Computed properties of Nb2Rh9Zn (P4/mmm)

The starting structure is a calculated one from the Alexandria database (agm005870177).

Our DFT code relaxed the cell in r2SCAN, with our DFT code's soft PAW datasets, plane waves to 500 eV, Gaussian smearing of 0.1 eV. A copy was also relaxed with PBEsol (our DFT code), the machine-learned potential PET-OMat-S and the hybrid HSE06 (our DFT code).

Computing times, on virtual CPUs of a shared AMD EPYC server
Method | k-points | One run
r2SCAN (our DFT code) | 8×8×3 | 62 s on 1 CPU
r2SCAN (VASP) | 8×8×3 | not given
PBEsol (our DFT code) | 8×8×3 | 32 s on 1 CPU
v2-sregTM (VASP) | 8×8×3 | not given
TPSS (VASP) | 8×8×3 | not given
HSE06 (our DFT code) | 8×8×3 | 36 s on 8 CPUs
HSEsol (our DFT code) | 8×8×3 | 36 s on 8 CPUs
PET-OMat-S | n/a | under 1 s on 1 CPU
One run is the wall time to compute the 12-atom cell from scratch, at fixed geometry with those k-points, plus any analysis of its bands, orbitals and charges, which differs between methods.

HSE06 tends to make a metal's bands too wide and its moments too large, so a GGA is often nearer to measurement. The density of states is a broadened average over interpolated bands, and can be 20% or more from the value at the Fermi level itself. The k-mesh alone can make changes of about 3% in the density of states, so its trend here is hardly resolved.

data_Nb2Rh9Zn
_symmetry_space_group_name_H-M 'P4/mmm'
_symmetry_Int_Tables_number 123
_cell_length_a 3.853
_cell_length_b 3.853
_cell_length_c 11.493
_cell_angle_alpha 90
_cell_angle_beta 90
_cell_angle_gamma 90
loop_
_atom_site_label
_atom_site_fract_x
_atom_site_fract_y
_atom_site_fract_z
Zn1 0 0 0
Nb1 0 0 0.3275
Rh1 0.5 0.5 0
Rh2 0 0.5 0.5
Rh3 0.5 0.5 0.3337
Rh4 0 0.5 0.1659

Method | Formation energy (eV/atom) | Bulk modulus (GPa) | Density of states within 0.4 eV of E_F (states/eV per atom) | Shear modulus (GPa)
r2SCAN | −0.444 | n/a | 0.79 | n/a
PBEsol | −0.410 | 263 | 0.85 | 134
PET-OMat-S | −0.388 | 221 | n/a | 109
HSE06 | −0.561 | 260 | 0.52 | 139

At 0 K, PBEsol finds no imaginary vibration at the zone centre.